Relaxed structures: Hf3VS8

In Hf3VS8, one Hf atom in 6 (site 1 of 3) was replaced by Nb or Ta. All runs used one cell of 24 atoms, in which the atoms and the lattice relaxed.

Hf3VS8 (P2/m), spin-polarized, relaxed in HSE06+D3(BJ):
{"group": "P2/m", "cell": {"a": 6.074, "b": 3.554, "c": 11.217, "beta": 90.31}, "sites": [["Hf", "1a", 0, 0, 0], ["Hf", "1e", 0.5, 0.5, 0], ["Hf", "1h", 0.5, 0.5, 0.5], ["S", "2m", 0.316, 0, 0.625], ["S", "2m", 0.3356, 0, 0.1315], ["S", "2n", 0.1504, 0.5, 0.3804], ["S", "2n", 0.1641, 0.5, 0.869], ["V", "1c", 0, 0, 0.5]]}

Nb substituting for Hf (site 1 of 3) in Hf3VS8 (P2/m), 1 in 6, spin-polarized, relaxed in r2SCAN+D3(BJ):
{"group": "C2/m", "cell": {"a": 12.206, "b": 7.06, "c": 13.077, "beta": 117.8}, "sites": [["Hf", "2a", 0, 0, 0], ["Hf", "4e", 0.25, 0.25, 0], ["Hf", "4h", 0, 0.2504, 0.5], ["Nb", "2b", 0, 0.5, 0], ["S", "4i", 0.0257, 0, 0.3753], ["S", "4i", 0.0282, 0.5, 0.3771], ["S", "4i", 0.2271, 0.5, 0.1273], ["S", "4i", 0.2306, 0, 0.1278], ["S", "8j", 0.0182, 0.2551, 0.8731], ["S", "8j", 0.2334, 0.2486, 0.6182], ["V", "4i", 0.249, 0, 0.4937]]}

Nb substituting for Hf (site 1 of 3) in Hf3VS8 (P2/m), 1 in 6, spin-polarized, relaxed in rVV10:
{"group": "C2/m", "cell": {"a": 12.33, "b": 7.127, "c": 13.115, "beta": 118.0}, "sites": [["Hf", "2a", 0, 0, 0], ["Hf", "4e", 0.25, 0.25, 0], ["Hf", "4h", 0, 0.2499, 0.5], ["Nb", "2b", 0, 0.5, 0], ["S", "4i", 0.0989, 0.5, 0.8707], ["S", "4i", 0.1018, 0, 0.8701], ["S", "4i", 0.1513, 0.5, 0.6264], ["S", "4i", 0.1529, 0, 0.6234], ["S", "8j", 0.1144, 0.2507, 0.3799], ["S", "8j", 0.1459, 0.255, 0.1288], ["V", "4i", 0.2391, 0, 0.4889]]}

Nb substituting for Hf (site 1 of 3) in Hf3VS8 (P2/m), 1 in 6, spin-polarized, relaxed in HSE06+D3(BJ):
{"group": "C2/m", "cell": {"a": 12.03, "b": 7.023, "c": 12.685, "beta": 118.18}, "sites": [["Hf", "2a", 0, 0, 0], ["Hf", "4e", 0.25, 0.25, 0], ["Hf", "4h", 0, 0.2496, 0.5], ["Nb", "2b", 0, 0.5, 0], ["S", "4i", 0.0973, 0.5, 0.8677], ["S", "4i", 0.1008, 0, 0.867], ["S", "4i", 0.1548, 0, 0.6271], ["S", "4i", 0.1551, 0.5, 0.6281], ["S", "8j", 0.1136, 0.2514, 0.378], ["S", "8j", 0.1463, 0.2562, 0.1316], ["V", "4i", 0.2499, 0, 0.4987]]}

Ta substituting for Hf (site 1 of 3) in Hf3VS8 (P2/m), 1 in 6, spin-polarized, relaxed in r2SCAN+D3(BJ):
{"group": "C2/m", "cell": {"a": 12.198, "b": 7.058, "c": 13.092, "beta": 117.72}, "sites": [["Hf", "2a", 0, 0, 0], ["Hf", "4e", 0.25, 0.25, 0], ["Hf", "4h", 0, 0.2504, 0.5], ["S", "4i", 0.0257, 0, 0.3754], ["S", "4i", 0.0283, 0.5, 0.3773], ["S", "4i", 0.2255, 0.5, 0.1268], ["S", "4i", 0.2304, 0, 0.1276], ["S", "8j", 0.0178, 0.257, 0.8736], ["S", "8j", 0.2332, 0.2486, 0.6181], ["Ta", "2b", 0, 0.5, 0], ["V", "4i", 0.249, 0, 0.4934]]}

Ta substituting for Hf (site 1 of 3) in Hf3VS8 (P2/m), 1 in 6, spin-polarized, relaxed in rVV10:
{"group": "C2/m", "cell": {"a": 12.322, "b": 7.113, "c": 13.102, "beta": 118.03}, "sites": [["Hf", "2a", 0, 0, 0], ["Hf", "4e", 0.25, 0.25, 0], ["Hf", "4h", 0, 0.2501, 0.5], ["S", "4i", 0.0977, 0.5, 0.8706], ["S", "4i", 0.1016, 0, 0.8698], ["S", "4i", 0.1515, 0.5, 0.6269], ["S", "4i", 0.1527, 0, 0.6242], ["S", "8j", 0.1142, 0.2508, 0.3797], ["S", "8j", 0.1455, 0.2566, 0.1289], ["Ta", "2b", 0, 0.5, 0], ["V", "4i", 0.2414, 0, 0.4913]]}

Ta substituting for Hf (site 1 of 3) in Hf3VS8 (P2/m), 1 in 6, spin-polarized, relaxed in HSE06+D3(BJ):
{"group": "C2/m", "cell": {"a": 12.032, "b": 7.021, "c": 12.694, "beta": 118.24}, "sites": [["Hf", "2a", 0, 0, 0], ["Hf", "4e", 0.25, 0.25, 0], ["Hf", "4h", 0, 0.2494, 0.5], ["S", "4i", 0.0962, 0.5, 0.8679], ["S", "4i", 0.1006, 0, 0.867], ["S", "4i", 0.1543, 0, 0.6272], ["S", "4i", 0.1548, 0.5, 0.6286], ["S", "8j", 0.1134, 0.2519, 0.378], ["S", "8j", 0.1459, 0.2577, 0.1314], ["Ta", "2b", 0, 0.5, 0], ["V", "4i", 0.2499, 0, 0.4983]]}
